Relaxed structures: HfTa2TiSi4

In HfTa2TiSi4, every Ti atom was replaced by Zr or Nb. Each began in the structure of HfTa2TiSi4, and the atoms and the lattice relaxed within its symmetry.

HfTa2TiSi4 (Pmm2), unstable to distortion according to a learned potential, relaxed in LDA (VASP):
{"group": "Pmm2", "cell": {"a": 2.966, "b": 8.332, "c": 5.031}, "sites": [["Hf", "1b", 0, 0.5, 0.9697], ["Si", "2g", 0, 0.2506, 0.6225], ["Si", "2h", 0.5, 0.2459, 0.1415], ["Ta", "1a", 0, 0, 0.967], ["Ta", "1c", 0.5, 0, 0.4713], ["Ti", "1d", 0.5, 0.5, 0.4701]]}

HfTa2ZrSi4 (Pmm2), relaxed in LDA (VASP):
{"group": "Pmm2", "cell": {"a": 2.997, "b": 8.478, "c": 5.141}, "sites": [["Hf", "1b", 0, 0.5, 0.9681], ["Si", "2g", 0, 0.2411, 0.6354], ["Si", "2h", 0.5, 0.2419, 0.1311], ["Ta", "1a", 0, 0, 0.9688], ["Ta", "1c", 0.5, 0, 0.4676], ["Zr", "1d", 0.5, 0.5, 0.4685]]}

HfTa2NbSi4 (Pmm2), unstable to distortion according to a learned potential, relaxed in LDA (VASP):
{"group": "Pmm2", "cell": {"a": 3.324, "b": 7.937, "c": 4.779}, "sites": [["Hf", "1b", 0, 0.5, 0.9993], ["Nb", "1d", 0.5, 0.5, 0.494], ["Si", "2g", 0, 0.2503, 0.6035], ["Si", "2h", 0.5, 0.2441, 0.1105], ["Ta", "1a", 0, 0, 0.9907], ["Ta", "1c", 0.5, 0, 0.494]]}
